Mg5S3Se2 (Cm)

Mg5S3Se2 was derived from Zn5S3Se2 (Cm; itself made from ZnS by substitution) by replacing Zn by Mg.

Method
The DFT code relaxed the cell in PBEsol, with the DFT code's soft PAW datasets, plane waves to 420 eV, Gaussian smearing of 0.02 eV. A copy was also relaxed with the machine-learned potential PET-OMat-S.

Computing times, on virtual CPUs of a shared Intel Xeon (Granite Rapids) server
Method | k-points | One run
PBEsol | 7×7×7 | 5.3 min on 2 CPUs
PET-OMat-S | n/a | under 1 s on 1 CPU
One run is the wall time to compute the 10-atom cell from scratch, at fixed geometry with those k-points, plus any analysis of its bands, orbitals and charges, which differs between methods.

The formation energy's elemental references include the S8 molecule.

Structure
{"space_group": "Cm (No. 8)", "abc_angstrom": [13.53, 4.077, 9.983], "angles": [90, 119.65, 90], "sites": [["S", "2a", 0.4001, 0, 0.8544], ["S", "2a", 0.6012, 0, 0.6467], ["S", "2a", 0.0001, 0, 0.2507], ["Mg", "2a", 0.9934, 0, 0.0006], ["Mg", "2a", 0.1997, 0, 0.7874], ["Mg", "2a", 0.4095, 0, 0.6151], ["Mg", "2a", 0.594, 0, 0.3964], ["Mg", "2a", 0.804, 0, 0.201], ["Se", "2a", 0.8017, 0, 0.4557], ["Se", "2a", 0.1963, 0, 0.0421]]}

Properties
Band gap (eV): PBEsol gives 2.72
Formation energy (eV/atom): PBEsol gives −1.334, PET-OMat-S gives −1.347
Volume per atom (Å³): PBEsol gives 23.93, PET-OMat-S gives 24.57
Bulk modulus (GPa): PET-OMat-S gives 50

In PBEsol the gap is nearly direct; the valence edge is mainly Se p; the conduction edge is mainly Mg s and S s.

Stability
At 0 K, PET-OMat-S finds no imaginary vibration in a supercell of 80 atoms.